Relaxed structures: SiGe

The crystal structure of SiGe was changed from P3m1 to wurtzite, zinc blende or NiAs type. The composition was held, and the atoms and the lattice relaxed within each structure's symmetry.

SiGe (P3m1), relaxed in PBE (GPAW):
{"group": "P3m1", "cell": {"a": 3.952, "c": 19.591}, "sites": [["Ge", "1b", "1/3", "2/3", 0.1454], ["Ge", "1b", "1/3", "2/3", 0.8064], ["Ge", "1c", "2/3", "1/3", 0.1907], ["Ge", "1c", "2/3", "1/3", 0.3181], ["Ge", "1c", "2/3", "1/3", 0.8517], ["Ge", "1c", "2/3", "1/3", 0.9793], ["Si", "1b", "1/3", "2/3", 0.0209], ["Si", "1b", "1/3", "2/3", 0.36], ["Si", "1b", "1/3", "2/3", 0.4817], ["Si", "1b", "1/3", "2/3", 0.6818], ["Si", "1c", "2/3", "1/3", 0.5209], ["Si", "1c", "2/3", "1/3", 0.643]]}
